Triclinic PbMoSe4 from first principles

This crystal was built from CuMoO4 (P-1) by replacing O by Se, then replacing Cu by Pb.

The DFT code relaxed the cell in PBEsol, with the DFT code's soft PAW datasets, plane waves to 420 eV, Gaussian smearing of 0.1 eV. A copy was also relaxed with the machine-learned potential PET-OMat-S and r2SCAN.

Computing times, on virtual CPUs of a shared AMD EPYC server
Method | k-points | One run
PBEsol | 6×5×4 | 2.8 min on 1 CPU
r2SCAN | 6×5×4 | 59 s on 2 CPUs
HSE06 | 6×5×4 | 85 s on 8 CPUs
PET-OMat-S | n/a | under 1 s on 1 CPU
PBEsol+DMFT (w2dynamics) | 6×6×6 | not given
One run is the wall time to compute the 12-atom cell from scratch, at fixed geometry with those k-points, plus any analysis of its bands, orbitals and charges, which differs between methods. DMFT's k-points and times are for primitive cells, which can have fewer atoms, and one run covers its bands and all the iterations of its loop.

An atom moved by 1.9 Å as the cell relaxed, so its bonds may not be those that it was built with. The cell's proportions changed by 77% as it relaxed.

The crystal is triclinic (P-1). Its primitive cell in fractional coordinates:
a, b, c = 6.815, 6.466, 7.662 Å; α, β, γ = 77.28°, 108.26°, 78.72°
Se 0.1482 0.895 0.1583
Se 0.8518 0.105 0.8417
Se 0.3767 0.5265 0.5853
Se 0.6233 0.4735 0.4147
Se 0.3075 0.0159 0.7434
Se 0.6925 0.984 0.2566
Se 0.2502 0.5149 0.9409
Se 0.7498 0.4851 0.0591
Pb 0.223 0.2812 0.2929
Pb 0.777 0.7188 0.7071
Mo 0.5311 0.2036 0.9166
Mo 0.4689 0.7964 0.0834

Property | Method and value
Formation energy (eV/atom) | PBEsol gives −0.329, PET-OMat-S gives −0.339, r2SCAN gives −0.412
Volume per atom (Å³) | PBEsol gives 24.98, PET-OMat-S gives 27.18, r2SCAN gives 26.40
Bulk modulus (GPa) | PBEsol gives 38, PET-OMat-S gives 21
Shear modulus (GPa) | PBEsol gives 16, PET-OMat-S gives 9
Debye temperature from elasticity (K) | PBEsol gives 174, PET-OMat-S gives 129

It has no band gap in PBEsol. Dynamical mean-field theory (PBEsol+DMFT in w2dynamics; U = 3.2 eV and J = 0.53 eV on Mo d; a static U of 3 eV on Se p) describes the paramagnet at 600 K. Such results depend on U and J, and some true Mott insulators stay metals. The paramagnet is a Fermi liquid. It has a mass enhancement of 1.2 and no large unscreened d moment.

At 0 K, PBEsol finds no imaginary vibration at the zone centre.